Ca2PtAu3 (R-3m)

This crystal was built from Ca2PtNi3 (R-3m) by replacing Ni by Au.

Method
Structure relaxed by r2SCAN in our DFT code. Relaxed separately: the hybrid HSE06 (our DFT code).

Computing times, on virtual CPUs of a shared AMD EPYC server
Method | k-points | One run
r2SCAN (our DFT code) | 10×10×10 | 90 s on 1 CPU
r2SCAN-L (VASP) | 10×10×10 | not given
r2SCAN+SOC (our DFT code) | 10×10×10 | 2.5 min on 6 CPUs
HSE06 (our DFT code) | 8×8×8 | 43 s on 8 CPUs
One run is the wall time to compute the 6-atom cell from scratch, at fixed geometry with those k-points, plus any analysis of its bands, orbitals and charges, which differs between methods.

The plasma energy is the unscreened one, from the bands' slopes on the Fermi surface, which was sampled on a fine grid of its own, and not on the k-mesh. It is not the plasmon's energy, which is shifted by transitions between bands. Among metals that have been measured, Drude fits to optical data mostly come within 10% of such values for simple and noble metals. They are up to about 40% lower for transition metals and their compounds, and lower still for strongly correlated ones. The mean over directions is a root mean square. Spin-orbit coupling can matter with Au and Pt: in tests on metals with 5d elements, it lowered the plasma energy by 5% typically and 17% at most. The resistivity is only the part that phonons cause in a perfect, ordered crystal, by the Boltzmann equation with harmonic phonons and no thermal expansion. In tests, half of 74 compounds measured 1.1 to 2 times r2SCAN's value, or 1.2 to 2.1 times PBEsol's, in part from their defects. A quarter measured more, carbides often several times as much, and a few about a third less than was computed. Spin-orbit coupling is left out, and can matter with Au or Pt: in tests with Ta, W, Re, Ir and Pt, leaving it out put the resistivity 4 to 36% low. The mean over directions is the inverse of the mean conductivity, and is near a polycrystal's value. HSE06 tends to make a metal's bands too wide and its moments too large, so a GGA is often nearer to measurement.

Structure
The crystal is trigonal (R-3m). Its primitive cell in POSCAR format:
Ca2PtAu3
1.0
2.7791 1.6045 4.572
-2.7791 1.6045 4.572
0 -3.209 4.572
Ca Au Pt
2 3 1
Direct
0.3728 0.3728 0.3728
0.6272 0.6272 0.6272
0 0 0.5
0.5 0 0
0 0.5 0
0 0 0

Stability
At 0 K, r2SCAN finds no imaginary vibration in a supercell of 48 atoms.

Properties
Formation energy (eV/atom): r2SCAN gives −0.754, HSE06 gives −0.712
Volume per atom (Å³): r2SCAN gives 20.39, HSE06 gives 20.62
Resistivity from phonons at 300 K (mean over directions), in μΩ cm: r2SCAN gives 23.8
Drude plasma energy (mean over directions), in eV: r2SCAN gives 4.64

It has no band gap in r2SCAN. It has none in HSE06 either.